HfZr2WN4 (P2/m)

HfZr2WN4 was built from HfZr2TaN4 (P2/m) by replacing Ta by W.

How was it computed?
r2SCAN: meta-GGA DFT (our DFT code), gave the structure
HSE06: hybrid DFT (our DFT code), relaxed for itself
PBEsol: plane-wave DFT (our DFT code), relaxed for itself
PET-OMat-S: machine-learned potential, relaxed for itself

Computing times, on virtual CPUs of a shared AMD EPYC server
Method | k-points | One run
r2SCAN (our DFT code) | 7×11×7 | 89 s on 1 CPU
r2SCAN (VASP) | 7×11×7 | not given
PBEsol (our DFT code) | 7×11×7 | 60 s on 1 CPU
rMS-RPBEl (VASP) | 7×11×7 | not given
r2SCAN (our DFT code, second run) | 7×11×7 | 56 s on 1 CPU
HSE06 (our DFT code) | 6×9×6 | 63 s on 4 CPUs
PET-OMat-S | n/a | under 1 s on 1 CPU
One run is the wall time to compute the 8-atom cell from scratch, at fixed geometry with those k-points, plus any analysis of its bands, orbitals and charges, which differs between methods.

A machine-learned potential finds that this structure, once disturbed, distorts and gains at least 8 meV per atom. HSE06 tends to make a metal's bands too wide and its moments too large, so a GGA is often nearer to measurement. The density of states is a broadened average over interpolated bands, and can be 20% or more from the value at the Fermi level itself.

Where are the atoms?
The crystal is monoclinic (P2/m). Its primitive cell in POSCAR format:
HfZr2WN4
1.0
5.5244 0 -0.0046
0 3.188 0
-1.8547 0 5.1747
N Zr Hf W
4 2 1 1
Direct
0.2508 0 0.757
0.7492 0 0.243
0.243 0.5 0.2444
0.757 0.5 0.7556
0 0.5 0.5
0.5 0 0.5
0 0 0
0.5 0.5 0

What does the calculation predict?
Property | r2SCAN | HSE06 | PBEsol | PET-OMat-S
Formation energy (eV/atom) | −1.428 | −1.324 | −1.459 | −1.343
Volume per atom (Å³) | 11.39 | 11.26 | 11.16 | 11.48
Bulk modulus (GPa) | n/a | n/a | n/a | 273
Density of states at E_F (states/eV per atom) | 0.31 | 0.23 | 0.33 | n/a

It has no band gap in r2SCAN, and the states at the Fermi level are mainly W d and Zr d. It has none in HSE06 either.

What is known of its stability?
At 0 K, PET-OMat-S finds it unstable, with imaginary vibration at the zone centre (down to 113i cm⁻¹).